Relaxed structures: Au4Ag

In Au4Ag, a fraction x of the Au atoms was replaced by Cu. Every composition used one cell of 10 atoms with 8 of these sites, and the atoms and the lattice relaxed.

Au4Ag (C2/m), relaxed in r2SCAN (our DFT code):
{"group": "C2/m", "cell": {"a": 5.074, "b": 14.505, "c": 2.878, "beta": 124.41}, "sites": [["Ag", "2a", 0, 0, 0], ["Au", "4g", 0, 0.1997, 0], ["Au", "4g", 0, 0.401, 0]]}

Au4Ag (C2/m), relaxed in PBEsol (our DFT code):
{"group": "C2/m", "cell": {"a": 5.014, "b": 14.333, "c": 2.861, "beta": 124.63}, "sites": [["Ag", "2a", 0, 0, 0], ["Au", "4g", 0, 0.1997, 0], ["Au", "4g", 0, 0.4008, 0]]}

Au4Ag (C2/m), relaxed in BEEF-vdW (VASP):
{"group": "C2/m", "cell": {"a": 5.174, "b": 14.839, "c": 2.937, "beta": 124.52}, "sites": [["Ag", "2a", 0, 0, 0], ["Au", "4g", 0, 0.1997, 0], ["Au", "4g", 0, 0.4009, 0]]}

Au4Ag (C2/m), relaxed in r2SCAN+rVV10+SOC (our DFT code):
{"group": "C2/m", "cell": {"a": 5.031, "b": 14.351, "c": 2.861, "beta": 124.56}, "sites": [["Ag", "2a", 0, 0, 0], ["Au", "4g", 0, 0.1998, 0], ["Au", "4g", 0, 0.4008, 0]]}

Au4Ag (C2/m), relaxed in HSE06 (our DFT code):
{"group": "C2/m", "cell": {"a": 5.083, "b": 14.53, "c": 2.885, "beta": 124.48}, "sites": [["Ag", "2a", 0, 0, 0], ["Au", "4g", 0, 0.2, 0], ["Au", "4g", 0, 0.4006, 0]]}

CuAu7Ag2 (C2), relaxed in PBEsol (our DFT code):
{"group": "C2", "cell": {"a": 4.966, "b": 14.261, "c": 4.946, "beta": 110.31}, "sites": [["Ag", "2a", 0, 0.9992, 0], ["Ag", "2b", 0, 0.5032, 0.5], ["Au", "2a", 0, 0.1993, 0], ["Au", "2a", 0, 0.4013, 0], ["Au", "2a", 0, 0.6017, 0], ["Au", "2a", 0, 0.7969, 0], ["Au", "2b", 0, 0.1013, 0.5], ["Au", "2b", 0, 0.2977, 0.5], ["Au", "2b", 0, 0.8977, 0.5], ["Cu", "2b", 0, 0.7018, 0.5]]}

CuAu7Ag2 (C2), relaxed in BEEF-vdW (VASP):
{"group": "C2", "cell": {"a": 5.105, "b": 14.752, "c": 5.112, "beta": 110.48}, "sites": [["Ag", "2a", 0, 0.9992, 0], ["Ag", "2b", 0, 0.503, 0.5], ["Au", "2a", 0, 0.1992, 0], ["Au", "2a", 0, 0.4013, 0], ["Au", "2a", 0, 0.6017, 0], ["Au", "2a", 0, 0.7968, 0], ["Au", "2b", 0, 0.1016, 0.5], ["Au", "2b", 0, 0.2974, 0.5], ["Au", "2b", 0, 0.8975, 0.5], ["Cu", "2b", 0, 0.7023, 0.5]]}

Cu2Au2Ag (C2/c), relaxed in PBEsol (our DFT code):
{"group": "C2/c", "cell": {"a": 4.856, "b": 13.588, "c": 4.833, "beta": 111.87}, "sites": [["Ag", "4e", 0, 0.246, 0.75], ["Au", "4e", 0, 0.1467, 0.25], ["Au", "4e", 0, 0.4526, 0.75], ["Cu", "4e", 0, 0.0489, 0.75], ["Cu", "4e", 0, 0.3517, 0.25]]}

Cu2Au2Ag (C2/c), relaxed in BEEF-vdW (VASP):
{"group": "C2/c", "cell": {"a": 5.003, "b": 14.003, "c": 4.995, "beta": 112.13}, "sites": [["Ag", "4e", 0, 0.2457, 0.75], ["Au", "4e", 0, 0.1468, 0.25], ["Au", "4e", 0, 0.4528, 0.75], ["Cu", "4e", 0, 0.0488, 0.75], ["Cu", "4e", 0, 0.3523, 0.25]]}

Cu2Au2Ag (C2/c), relaxed in r2SCAN+rVV10+SOC (our DFT code):
{"group": "C2/c", "cell": {"a": 4.862, "b": 13.609, "c": 4.837, "beta": 111.89}, "sites": [["Ag", "4e", 0, 0.2458, 0.75], ["Au", "4e", 0, 0.1464, 0.25], ["Au", "4e", 0, 0.4526, 0.75], ["Cu", "4e", 0, 0.0488, 0.75], ["Cu", "4e", 0, 0.3521, 0.25]]}

Cu2Au2Ag (C2/c), relaxed in HSE06 (our DFT code):
{"group": "C2/c", "cell": {"a": 4.932, "b": 13.807, "c": 4.903, "beta": 111.9}, "sites": [["Ag", "4e", 0, 0.2466, 0.75], ["Au", "4e", 0, 0.1465, 0.25], ["Au", "4e", 0, 0.4524, 0.75], ["Cu", "4e", 0, 0.0486, 0.75], ["Cu", "4e", 0, 0.3524, 0.25]]}

Cu3AuAg (C2/c), relaxed in PBEsol (our DFT code):
{"group": "C2/c", "cell": {"a": 4.61, "b": 13.535, "c": 4.636, "beta": 109.22}, "sites": [["Ag", "4e", 0, 0.2426, 0.75], ["Au", "4e", 0, 0.4456, 0.75], ["Cu", "4e", 0, 0.0476, 0.75], ["Cu", "4e", 0, 0.1468, 0.25], ["Cu", "4e", 0, 0.3526, 0.25]]}

Cu3AuAg (C2/c), relaxed in BEEF-vdW (VASP):
{"group": "C2/c", "cell": {"a": 4.741, "b": 13.979, "c": 4.78, "beta": 109.21}, "sites": [["Ag", "4e", 0, 0.2427, 0.75], ["Au", "4e", 0, 0.4455, 0.75], ["Cu", "4e", 0, 0.0476, 0.75], ["Cu", "4e", 0, 0.1461, 0.25], ["Cu", "4e", 0, 0.3534, 0.25]]}

Cu4Ag (C2/m), relaxed in r2SCAN (our DFT code):
{"group": "C2/m", "cell": {"a": 4.386, "b": 13.628, "c": 2.674, "beta": 127.53}, "sites": [["Ag", "2a", 0, 0, 0], ["Cu", "4g", 0, 0.203, 0], ["Cu", "4g", 0, 0.387, 0]]}

Cu4Ag (C2/m), relaxed in PBEsol (our DFT code):
{"group": "C2/m", "cell": {"a": 4.418, "b": 13.317, "c": 2.638, "beta": 126.6}, "sites": [["Ag", "2a", 0, 0, 0], ["Cu", "4g", 0, 0.2027, 0], ["Cu", "4g", 0, 0.3889, 0]]}

Cu4Ag (C2/m), relaxed in BEEF-vdW (VASP):
{"group": "C2/m", "cell": {"a": 4.493, "b": 13.972, "c": 2.745, "beta": 127.64}, "sites": [["Ag", "2a", 0, 0, 0], ["Cu", "4g", 0, 0.2031, 0], ["Cu", "4g", 0, 0.3872, 0]]}

Cu4Ag (C2/m), relaxed in r2SCAN+rVV10+SOC (our DFT code):
{"group": "C2/m", "cell": {"a": 4.386, "b": 13.465, "c": 2.655, "beta": 127.22}, "sites": [["Ag", "2a", 0, 0, 0], ["Cu", "4g", 0, 0.2029, 0], ["Cu", "4g", 0, 0.3878, 0]]}

Cu4Ag (C2/m), relaxed in HSE06 (our DFT code):
{"group": "C2/m", "cell": {"a": 4.472, "b": 13.714, "c": 2.701, "beta": 127.07}, "sites": [["Ag", "2a", 0, 0, 0], ["Cu", "4g", 0, 0.2029, 0], ["Cu", "4g", 0, 0.3885, 0]]}
